Computed properties of HfTaW4 (F-43m)

HfTaW4 was built from HfZrW4 (F-43m; itself made from HfW2 by substitution) by replacing Zr by Ta.

How was it computed?
We optimised the atoms and lattice with plane-wave PBE in VASP, keeping the symmetry. For comparison we relaxed it with the machine-learned potential SevenNet-l3i5.

Computing times, on virtual CPUs of a shared server
Method | k-points | One run
PBE (VASP) | 9×9×9 | 3.9 min on 1 CPU
r2SCAN (VASP) | 9×9×9 | 3.2 min on 4 CPUs
SevenNet-l3i5 | n/a | 1.1 s on 1 CPU
One run is the wall time to compute the 6-atom cell from scratch, at fixed geometry with those k-points, plus any analysis of its bands, orbitals and charges, which differs between methods.

The density of states is a broadened average over interpolated bands, and can be 20% or more from the value at the Fermi level itself.

Where are the atoms?
data_HfTaW4
_symmetry_space_group_name_H-M 'F-43m'
_symmetry_Int_Tables_number 216
_cell_length_a 7.555
_cell_length_b 7.555
_cell_length_c 7.555
_cell_angle_alpha 90
_cell_angle_beta 90
_cell_angle_gamma 90
loop_
_atom_site_label
_atom_site_fract_x
_atom_site_fract_y
_atom_site_fract_z
Ta1 0.25 0.25 0.75
Hf1 0 0 0
W1 0.1249 0.1249 0.3751

What does the calculation predict?
Formation energy (eV/atom): PBE gives −0.071, SevenNet-l3i5 gives −0.095
Volume per atom (Å³): PBE gives 17.97, SevenNet-l3i5 gives 18.01
Bulk modulus (GPa): SevenNet-l3i5 gives 242
Density of states at E_F (states/eV per atom): PBE gives 0.46

It has no band gap in PBE.

What is known of its stability?
At 0 K, SevenNet-l3i5 finds no imaginary vibration in a supercell of 48 atoms.